Relaxed structures: HfZr3O8

In HfZr3O8, every Zr atom was replaced by Ti, Ge or Sn. Each began in the structure of HfZr3O8, and the atoms and the lattice relaxed within its symmetry.

HfTi3O8 (P-42m), unstable to distortion according to a learned potential, relaxed in PBEsol (VASP):
{"group": "P-42m", "cell": {"a": 4.836, "c": 5.091}, "sites": [["Hf", "1a", 0, 0, 0], ["O", "4n", 0.2282, 0.2282, 0.3275], ["O", "4n", 0.2677, 0.2677, 0.8148], ["Ti", "1d", 0.5, 0.5, 0], ["Ti", "2f", 0, 0.5, 0.5]]}

HfGe3O8 (P-42m), unstable to distortion according to a learned potential, relaxed in PBEsol (VASP):
{"group": "P-42m", "cell": {"a": 4.701, "c": 5.389}, "sites": [["Ge", "1d", 0.5, 0.5, 0], ["Ge", "2f", 0, 0.5, 0.5], ["Hf", "1a", 0, 0, 0], ["O", "4n", 0.2285, 0.2285, 0.3449], ["O", "4n", 0.271, 0.271, 0.8335]]}

HfSn3O8 (P-42m), unstable to distortion according to a learned potential, relaxed in PBEsol (VASP):
{"group": "P-42m", "cell": {"a": 5.041, "c": 5.32}, "sites": [["Hf", "1a", 0, 0, 0], ["O", "4n", 0.2323, 0.2323, 0.3117], ["O", "4n", 0.2559, 0.2559, 0.8147], ["Sn", "1d", 0.5, 0.5, 0], ["Sn", "2f", 0, 0.5, 0.5]]}

HfTi3O8 (P-42m), held on the lattice of HfZr3O8, relaxed in PBEsol (VASP):
{"group": "P-42m", "cell": {"a": 5.061, "c": 5.164}, "sites": [["Hf", "1a", 0, 0, 0], ["O", "4n", 0.2292, 0.2292, 0.3396], ["O", "4n", 0.2665, 0.2665, 0.8304], ["Ti", "1d", 0.5, 0.5, 0], ["Ti", "2f", 0, 0.5, 0.5]]}

HfTi3O8 (P-42m), held on the lattice of HfZr3O8, relaxed in r2SCAN (our DFT code):
{"group": "P-42m", "cell": {"a": 5.085, "c": 5.222}, "sites": [["Hf", "1a", 0, 0, 0], ["O", "4n", 0.231, 0.231, 0.3449], ["O", "4n", 0.2666, 0.2666, 0.8352], ["Ti", "1d", 0.5, 0.5, 0], ["Ti", "2f", 0, 0.5, 0.5]]}
